NaPbCl2Br (Pmma)

NaPbCl2Br was derived from CsPbCl2Br (P21/m; itself made from CsPbI2Br by substitution) by replacing Cs by Na.

How was it computed?
Structure relaxed by PBEsol in the program VASP. Also run on that structure: the hybrid HSE06@PBE (GPAW).

Computing times, on virtual CPUs of a shared server
Method | k-points | One run
PBEsol (VASP) | 6×2×4 | not given
HSE06@PBE (GPAW) | 3×1×2 | 1.9 min on 2 CPUs
One run is the wall time to compute the 10-atom cell from scratch, at fixed geometry with those k-points, plus any analysis of its bands, orbitals and charges, which differs between methods.

An atom moved by 2.4 Å as the cell relaxed, so its bonds may not be those that it was built with. A machine-learned potential finds that this structure, once disturbed, distorts and gains at least 46 meV per atom. Spin-orbit coupling is left out of the properties listed below, though the crystal holds Pb. The formation energy's elemental references include the Br2 molecule.

Where are the atoms?
The crystal is orthorhombic (Pmma). Its primitive cell in JSON:
{"lattice_angstrom": [[4.0472, 0.0, 0.0802], [0.0, 15.7983, 0.0], [-0.1158, 0.0, 5.8196]], "species": ["Cl", "Cl", "Cl", "Cl", "Br", "Br", "Na", "Na", "Pb", "Pb"], "fractional": [[0.0, 0.8666, 0.001], [0.0, 0.3666, 0.999], [0.0, 0.1334, 0.999], [0.0, 0.6334, 0.001], [0.5, 0.0, 0.5], [0.5, 0.5, 0.5], [0.5, 0.75, 0.0071], [0.5, 0.25, 0.9929], [0.5, 0.0, 0.0], [0.5, 0.5, 0.0]]}

What is known of its stability?
At 0 K, the machine-learned potential PET-MAD-S 1.6 finds a vibration that is very soft or unstable.

What does the calculation predict?
Method | Band gap (eV) | Formation energy (eV/atom) | Volume per atom (Å³) | Harmonic-mean electron mass (m_e)
PBEsol | 2.29 | −1.265 | 37.22 | 0.526
HSE06@PBE | 3.09 | n/a | n/a | n/a

In PBEsol the gap is nearly direct; the valence edge is mainly Br p and Pb s; the conduction edge is mainly Pb p.